Relaxed structures: LaNbO4

In LaNbO4, every Nb atom was replaced by V or Sb. Each began in the structure of LaNbO4, and the atoms and the lattice relaxed within its symmetry.

LaNbO4 (C2/c), relaxed in PBEsol:
{"group": "C2/c", "cell": {"a": 7.247, "b": 11.421, "c": 5.156, "beta": 130.23}, "sites": [["La", "4e", 0, 0.1305, 0.75], ["Nb", "4e", 0, 0.3997, 0.25], ["O", "8f", 0.1489, 0.2955, 0.1606], ["O", "8f", 0.2351, 0.4685, 0.6928]]}

LaVO4 (I41/a), relaxed in PBEsol:
{"group": "I4_1/a", "origin": 2, "cell": {"a": 5.167, "c": 11.853}, "sites": [["La", "4a", 0, 0.25, 0.125], ["O", "16f", 0.1287, 0.0011, 0.7031], ["V", "4b", 0, 0.25, 0.625]]}

LaSbO4 (C2/c), relaxed in PBEsol:
{"group": "C2/c", "cell": {"a": 7.55, "b": 11.585, "c": 5.336, "beta": 133.64}, "sites": [["La", "4e", 0, 0.1282, 0.75], ["O", "8f", 0.1633, 0.2898, 0.1668], ["O", "8f", 0.2438, 0.4639, 0.672], ["Sb", "4e", 0, 0.3822, 0.25]]}

LaVO4 (C2/c), held on the lattice of LaNbO4, relaxed in PBEsol:
{"group": "C2/c", "cell": {"a": 7.245, "b": 11.424, "c": 5.155, "beta": 130.21}, "sites": [["La", "4e", 0, 0.1265, 0.75], ["O", "8f", 0.1271, 0.2938, 0.1242], ["O", "8f", 0.2393, 0.4536, 0.6033], ["V", "4e", 0, 0.3784, 0.25]]}
